Relaxed structures: CrCo7

In CrCo7, one Cr atom in 4 was replaced by Mn or Mo. All runs used one cell of 32 atoms, in which the atoms and the lattice relaxed.

CrCo7 (Fm-3m), spin-polarized, relaxed in r2SCAN:
{"group": "Fm-3m", "cell": {"a": 7.078}, "sites": [["Co", "4b", 0, 0, 0.5], ["Co", "24d", 0, 0.25, 0.25], ["Cr", "4a", 0, 0, 0]]}

CrCo7 (Fm-3m), spin-polarized, relaxed in r2SCAN+rVV10:
{"group": "Fm-3m", "cell": {"a": 7.051}, "sites": [["Co", "4b", 0, 0, 0.5], ["Co", "24d", 0, 0.25, 0.25], ["Cr", "4a", 0, 0, 0]]}

Mn substituting for Cr in CrCo7 (Fm-3m), 1 in 4, spin-polarized, relaxed in r2SCAN:
{"group": "Pm-3m", "cell": {"a": 7.078}, "sites": [["Co", "1b", 0.5, 0.5, 0.5], ["Co", "3d", 0, 0, 0.5], ["Co", "12i", 0, 0.2511, 0.2511], ["Co", "12j", 0.2499, 0.2499, 0.5], ["Cr", "3c", 0, 0.5, 0.5], ["Mn", "1a", 0, 0, 0]]}

Mn substituting for Cr in CrCo7 (Fm-3m), 1 in 4, spin-polarized, relaxed in PBEsol (doubtful):
{"group": "Pm-3m", "cell": {"a": 6.931}, "sites": [["Co", "1b", 0.5, 0.5, 0.5], ["Co", "3d", 0, 0, 0.5], ["Co", "12i", 0, 0.2525, 0.2525], ["Co", "12j", 0.2502, 0.2502, 0.5], ["Cr", "3c", 0, 0.5, 0.5], ["Mn", "1a", 0, 0, 0]]}

Mn substituting for Cr in CrCo7 (Fm-3m), 1 in 4, spin-polarized, relaxed in r2SCAN+rVV10:
{"group": "Pm-3m", "cell": {"a": 7.051}, "sites": [["Co", "1b", 0.5, 0.5, 0.5], ["Co", "3d", 0, 0, 0.5], ["Co", "12i", 0, 0.2511, 0.2511], ["Co", "12j", 0.25, 0.25, 0.5], ["Cr", "3c", 0, 0.5, 0.5], ["Mn", "1a", 0, 0, 0]]}

Mo substituting for Cr in CrCo7 (Fm-3m), 1 in 4, spin-polarized, relaxed in r2SCAN:
{"group": "Pm-3m", "cell": {"a": 7.102}, "sites": [["Co", "1b", 0.5, 0.5, 0.5], ["Co", "3d", 0, 0, 0.5], ["Co", "12i", 0, 0.2511, 0.2511], ["Co", "12j", 0.25, 0.25, 0.5], ["Cr", "3c", 0, 0.5, 0.5], ["Mo", "1a", 0, 0, 0]]}

Mo substituting for Cr in CrCo7 (Fm-3m), 1 in 4, spin-polarized, relaxed in PBEsol (doubtful):
{"group": "Pm-3m", "cell": {"a": 6.95}, "sites": [["Co", "1b", 0.5, 0.5, 0.5], ["Co", "3d", 0, 0, 0.5], ["Co", "12i", 0, 0.254, 0.254], ["Co", "12j", 0.2503, 0.2503, 0.5], ["Cr", "3c", 0, 0.5, 0.5], ["Mo", "1a", 0, 0, 0]]}

Mo substituting for Cr in CrCo7 (Fm-3m), 1 in 4, spin-polarized, relaxed in r2SCAN+rVV10:
{"group": "Pm-3m", "cell": {"a": 7.075}, "sites": [["Co", "1b", 0.5, 0.5, 0.5], ["Co", "3d", 0, 0, 0.5], ["Co", "12i", 0, 0.2513, 0.2513], ["Co", "12j", 0.25, 0.25, 0.5], ["Cr", "3c", 0, 0.5, 0.5], ["Mo", "1a", 0, 0, 0]]}
